Relaxed structures: MgZn3O4

In MgZn3O4, one Zn atom in 12 (site 2 of 6) was replaced by Ni or Cu. All runs used one cell of 32 atoms, in which the atoms and the lattice relaxed.

MgZn3O4 (Pm), relaxed in PBEsol (VASP):
{"group": "Pm", "cell": {"a": 5.565, "b": 3.236, "c": 10.7, "beta": 100.42}, "sites": [["Mg", "1b", 0.2492, 0.5, 0.2509], ["Mg", "1b", 0.5028, 0.5, 0.9997], ["O", "1a", 0.1865, 0, 0.5616], ["O", "1a", 0.4336, 0, 0.3118], ["O", "1a", 0.6867, 0, 0.0619], ["O", "1a", 0.9387, 0, 0.8131], ["O", "1b", 0.1921, 0.5, 0.0638], ["O", "1b", 0.4379, 0.5, 0.8128], ["O", "1b", 0.6867, 0.5, 0.5627], ["O", "1b", 0.9364, 0.5, 0.3119], ["Zn", "1a", 0.0022, 0, 0.0016], ["Zn", "1a", 0.251, 0, 0.749], ["Zn", "1a", 0.5003, 0, 0.4992], ["Zn", "1a", 0.7471, 0, 0.2502], ["Zn", "1b", 0.7505, 0.5, 0.7502], ["Zn", "1b", 0.9982, 0.5, 0.4994]]}

Ni substituting for Zn (site 2 of 6) in MgZn3O4 (Pm), 1 in 12, spin-polarized, relaxed in PBEsol (VASP):
32
Lattice="-1.0128 5.4588 3.2457 -1.0128 5.4588 -3.2457 -9.6572 -5.4454 0" pbc="T T T"
Zn -5.329 0.015 -1.615
Zn -8.252 1.373 -1.619
O -6.304 1.733 -1.614
Mg -11.172 2.727 -1.621
O -9.236 3.081 -1.621
Mg -3.454 4.097 -1.628
O -1.507 4.41 -1.628
O -4.404 5.815 -1.626
Zn -7.728 -1.368 0
O -5.774 -1.043 0
O -8.731 0.341 0
Zn -2.923 1.387 0
O -0.972 1.716 0
Zn -5.829 2.755 0
O -3.894 3.102 0
Zn -8.752 4.101 0
O -6.815 4.466 0
Zn -1.036 5.44 0
O -9.743 5.814 0
Zn -3.951 6.84 0
O -1.997 7.171 0
Ni -6.861 8.162 0
O -4.958 8.542 0
Zn -2.04 10.907 0
Zn -5.329 0.015 1.615
Zn -8.252 1.373 1.619
O -6.304 1.733 1.614
Mg -11.172 2.727 1.621
O -9.236 3.081 1.621
Mg -3.454 4.097 1.628
O -1.507 4.41 1.628
O -4.404 5.815 1.626

Cu substituting for Zn (site 2 of 6) in MgZn3O4 (Pm), 1 in 12, spin-polarized, relaxed in PBEsol (VASP):
32
Lattice="-0.9969 5.4678 3.2281 -0.9969 5.4678 -3.2281 -9.7134 -5.4928 0" pbc="T T T"
Zn -8.286 1.341 -1.617
O -6.348 1.694 -1.618
Mg -11.205 2.695 -1.615
O -9.268 3.05 -1.616
Mg -3.436 4.105 -1.612
O -1.49 4.419 -1.609
Zn -6.344 5.463 -1.61
O -4.408 5.814 -1.611
Zn -7.761 -1.399 0
O -5.82 -1.043 0
O -8.765 0.308 0
Zn -2.933 1.38 0
O -0.981 1.712 0
Zn -5.845 2.713 0
O -3.914 3.091 0
Zn -8.772 4.072 0
O -6.831 4.429 0
Zn -1.006 5.459 0
O -9.774 5.778 0
Zn -3.93 6.859 0
O -1.971 7.18 0
Cu -6.823 8.185 0
O -4.872 8.575 0
Zn -2.016 10.921 0
Zn -8.286 1.341 1.617
O -6.348 1.694 1.618
Mg -11.205 2.695 1.615
O -9.268 3.05 1.616
Mg -3.436 4.105 1.612
O -1.49 4.419 1.609
Zn -6.344 5.463 1.61
O -4.408 5.814 1.611
